Relaxed structures: CaMgIn

Films of CaMgIn with (10-10) faces were cut to different thicknesses. Each has the bulk's composition, and bare surfaces. Indices refer to the conventional cell of the ordered crystal (P-62m). The in-plane lattice was held at the bulk's, and all atoms relaxed.

CaMgIn (P-62m), relaxed in PBEsol:
{"group": "P-62m", "cell": {"a": 7.977, "c": 4.357}, "sites": [["Ca", "3g", 0, 0.4125, 0.5], ["In", "1b", 0, 0, 0.5], ["In", "2c", "1/3", "2/3", 0], ["Mg", "3f", 0, 0.7515, 0]]}

The (10-10) surface of CaMgIn (P-62m), 6.9 Å film, relaxed in r2SCAN:
9
Lattice="8.0411 0 0 0 4.4067 0 0 0 18.7019" pbc="T T F"
Ca 2.288 0 6.657
In 7.989 2.203 7.096
Mg 5.127 2.203 7.704
In 4.019 0 9.351
Ca 7.312 0 9.351
Mg 2.087 2.203 9.351
Mg 5.127 2.203 10.998
In 7.989 2.203 11.605
Ca 2.288 0 12.044

The (10-10) surface of CaMgIn (P-62m), 6.9 Å film, relaxed in PBEsol:
9
Lattice="7.9776 0 0 0 4.3565 0 0 0 18.7019" pbc="T T F"
Ca 2.285 0 6.675
In 7.933 2.178 7.099
Mg 5.078 2.178 7.685
In 3.984 0 9.351
Ca 7.255 0 9.351
Mg 2.046 2.178 9.351
Mg 5.078 2.178 11.017
In 7.933 2.178 11.603
Ca 2.285 0 12.027

The (10-10) surface of CaMgIn (P-62m), 13.8 Å film, relaxed in r2SCAN:
18
Lattice="8.0411 0 0 0 4.4067 0 0 0 25.6105" pbc="T T F"
Ca 2.277 0 6.559
In 8.011 2.203 6.982
Mg 5.151 2.203 7.735
In 4.001 0 9.292
Ca 7.347 0 9.315
Mg 2.04 2.203 9.337
Mg 5.015 2.203 11.051
In 8.028 2.203 11.646
Ca 2.357 0 12.185
Ca 6.377 0 13.426
In 4.007 2.203 13.965
Mg 0.994 2.203 14.56
Ca 3.326 0 16.295
In 8.021 0 16.319
Mg 6.061 2.203 16.273
Mg 1.131 2.203 17.876
In 3.99 2.203 18.629
Ca 6.298 0 19.052

The (10-10) surface of CaMgIn (P-62m), 13.8 Å film, relaxed in PBEsol:
18
Lattice="7.9776 0 0 0 4.3565 0 0 0 25.6105" pbc="T T F"
Ca 2.276 0 6.614
In 7.957 2.178 7.019
Mg 5.107 2.178 7.746
In 3.967 0 9.33
Ca 7.281 0 9.336
Mg 2.006 2.178 9.366
Mg 4.98 2.178 11.078
In 7.964 2.178 11.652
Ca 2.339 0 12.192
Ca 6.328 0 13.419
In 3.975 2.178 13.959
Mg 0.991 2.178 14.532
Mg 5.995 2.178 16.244
Ca 3.292 0 16.274
In 7.956 0 16.281
Mg 1.118 2.178 17.865
In 3.968 2.178 18.592
Ca 6.264 0 18.997

The (10-10) surface of CaMgIn (P-62m), 20.7 Å film, relaxed in r2SCAN:
27
Lattice="8.0411 0 0 0 4.4067 0 0 0 32.5192" pbc="T T F"
Ca 2.283 0 6.538
In 8.006 2.203 6.973
Mg 5.141 2.203 7.718
In 3.998 0 9.281
Ca 7.341 0 9.294
Mg 2.045 2.203 9.316
Mg 5.002 2.203 11.045
In 8.025 2.203 11.612
Ca 2.35 0 12.185
Ca 6.38 0 13.402
In 4.025 2.203 13.934
Mg 1.016 2.203 14.554
In 0.008 0 16.26
Ca 3.332 0 16.26
Mg 6.054 2.203 16.26
Mg 1.016 2.203 17.965
In 4.025 2.203 18.585
Ca 6.38 0 19.117
Ca 2.35 0 20.334
In 8.025 2.203 20.907
Mg 5.002 2.203 21.474
In 3.998 0 23.238
Ca 7.341 0 23.225
Mg 2.045 2.203 23.203
Mg 5.141 2.203 24.802
In 8.006 2.203 25.546
Ca 2.283 0 25.981

The (10-10) surface of CaMgIn (P-62m), 20.7 Å film, relaxed in PBEsol:
27
Lattice="7.9776 0 0 0 4.3565 0 0 0 32.5192" pbc="T T F"
Ca 2.284 0 6.613
In 7.954 2.178 7.032
Mg 5.097 2.178 7.747
In 3.966 0 9.34
Ca 7.278 0 9.342
Mg 2.011 2.178 9.371
Mg 4.969 2.178 11.094
In 7.962 2.178 11.649
Ca 2.335 0 12.212
Ca 6.331 0 13.425
In 3.991 2.178 13.955
Mg 1.009 2.178 14.553
In 0.004 0 16.26
Ca 3.296 0 16.26
Mg 5.991 2.178 16.26
Mg 1.009 2.178 17.966
In 3.991 2.178 18.565
Ca 6.331 0 19.094
Ca 2.335 0 20.307
In 7.962 2.178 20.87
Mg 4.969 2.178 21.425
Mg 2.011 2.178 23.149
In 3.966 0 23.179
Ca 7.278 0 23.177
Mg 5.097 2.178 24.772
In 7.954 2.178 25.487
Ca 2.284 0 25.906
